Crystal record: CsPt2Te3 (R-3m)

CsPt2Te3 was derived from KPt2S3 (R-3m) by replacing K by Cs, then replacing S by Te.

Method
VASP relaxed the cell in r2SCAN, with PBE PAW potentials (Te, Cs_sv, Pt), a 450 eV cutoff, Gaussian smearing of 0.02 eV. That geometry also served for the hybrid HSE06@PBE (GPAW). A copy was also relaxed with PBEsol (GPAW).

Computing times, on virtual CPUs of a shared Intel Xeon server
Method | k-points | One run
r2SCAN (VASP) | 4×4×4 | not given
r2SCAN (GPAW) | 4×4×4 | 11 min on 8 CPUs
PBEsol (GPAW) | 4×4×4 | 2.3 min on 4 CPUs
LAK (VASP) | 4×4×4 | not given
HSE06@PBE (GPAW) | 3×3×3 | 5.2 min on 6 CPUs
One run is the wall time to compute the 12-atom cell from scratch, at fixed geometry with those k-points, plus any analysis of its bands, orbitals and charges, which differs between methods.

Spin-orbit coupling is left out of the properties listed below, though the crystal holds Pt and Te.

Structure
The crystal is trigonal (R-3m). Its primitive cell in extended XYZ format, in Å:
12
Lattice="3.9979 2.3082 7.3452 -3.9979 2.3082 7.3452 0 -4.6163 7.3452" pbc="T T T"
Te 2.053 -1.185 12.324
Te 0 2.371 12.324
Te -2.053 -1.185 12.324
Te 2.053 1.185 9.711
Te -2.053 1.185 9.711
Te 0 -2.371 9.711
Cs 0 0 15.579
Cs 0 0 6.457
Pt 0 0 11.018
Pt 0 -2.308 3.673
Pt 1.999 1.154 3.673
Pt -1.999 1.154 3.673

Stability
At 0 K, the machine-learned potential PET-OMat-S+D3(BJ) finds no imaginary vibration at the zone centre.

Properties
Property | r2SCAN | HSE06@PBE | PBEsol
Band gap (eV) | 0.84 | 1.06 | 0.58
Formation energy (eV/atom) | −0.728 | n/a | −0.589
Volume per atom (Å³) | 33.89 | n/a | 32.43
Harmonic-mean electron mass (m_e) | 0.298 | n/a | 0.255
Harmonic-mean hole mass (m_e) | 0.79 | n/a | 0.61

In r2SCAN the gap is nearly direct; the valence edge is mainly Te p and Pt d; the conduction edge is mainly Pt d and Te p. Local-orbital BLYP in the program SIESTA disagrees on the volume per atom, giving 36.44 Å³.